Computed properties of CdHg3Zn2S6 (P3m1)

The starting structure is that of ZnS (P6_3mc), with 1/2 of the Zn replaced by Hg and 1/6 of the Zn replaced by Cd in one ordered arrangement.

Method
The geometry is from PBE (VASP, 450 eV cutoff) under symmetry constraints. Single-point runs followed with the hybrid HSE06@PBE (GPAW). Values from the machine-learned potential PET-MAD-S 1.6 follow a separate relaxation.

Computing times, on virtual CPUs of a shared server
Method | k-points | One run
PBE (VASP) | 7×7×1 | not given
GLLB-SC (GPAW) | 7×7×1 | 86 s on 2 CPUs
HSE06@PBE (GPAW) | 4×4×1 | 2.5 min on 4 CPUs
PET-MAD-S 1.6 | n/a | under 1 s on 1 CPU
One run is the wall time to compute the 12-atom cell from scratch, at fixed geometry with those k-points, plus any analysis of its bands, orbitals and charges, which differs between methods.

Spin-orbit coupling is left out of the properties listed below, though the crystal holds Hg. The formation energy's elemental references include the S8 molecule.

Structure
data_CdHg3Zn2S6
_symmetry_space_group_name_H-M 'P3m1'
_symmetry_Int_Tables_number 156
_cell_length_a 4.091
_cell_length_b 4.091
_cell_length_c 20.257
_cell_angle_alpha 90
_cell_angle_beta 90
_cell_angle_gamma 120
loop_
_atom_site_label
_atom_site_fract_x
_atom_site_fract_y
_atom_site_fract_z
S1 0.3333 0.6667 0.9555
S2 0.6667 0.3333 0.4568
S3 0.6667 0.3333 0.7832
S4 0.3333 0.6667 0.2815
S5 0 0 0.6341
S6 0 0 0.1327
Zn1 0.6667 0.3333 0.6673
Zn2 0.3333 0.6667 0.1657
Cd1 0.3333 0.6667 0.8296
Hg1 0.6667 0.3333 0.3306
Hg2 0 0 0.5071
Hg3 0 0 0.0059

Properties
Property | Method and value
Band gap (eV) | PBE gives 0.21, HSE06@PBE gives 1.09
Formation energy (eV/atom) | PBE gives −0.401, PET-MAD-S 1.6 gives −0.560
Volume per atom (Å³) | PBE gives 24.47, PET-MAD-S 1.6 gives 23.69
Bulk modulus (GPa) | PBE gives 55, PET-MAD-S 1.6 gives 61

The PBE gap is so narrow that the bands may be crossed or inverted.

Stability
At 0 K, PET-MAD-S 1.6 finds no imaginary vibration in a supercell of 48 atoms.